Relaxed structures: Mn

Hydrostatic pressure was applied to Mn. The atoms and the lattice relaxed at each pressure.

Mn (Fm-3m), at 2 GPa, relaxed in PBE (GPAW) (doubtful):
{"group": "Fm-3m", "cell": {"a": 3.5}, "sites": [["Mn", "4a", 0, 0, 0]]}

Mn (Fm-3m), at 4 GPa, relaxed in PBE (GPAW) (doubtful):
{"group": "Fm-3m", "cell": {"a": 3.492}, "sites": [["Mn", "4a", 0, 0, 0]]}

Mn (Fm-3m), at 6 GPa, relaxed in PBE (GPAW) (doubtful):
{"group": "Fm-3m", "cell": {"a": 3.485}, "sites": [["Mn", "4a", 0, 0, 0]]}

Mn (Fm-3m), at 8 GPa, relaxed in PBE (GPAW) (doubtful):
{"group": "Fm-3m", "cell": {"a": 3.478}, "sites": [["Mn", "4a", 0, 0, 0]]}
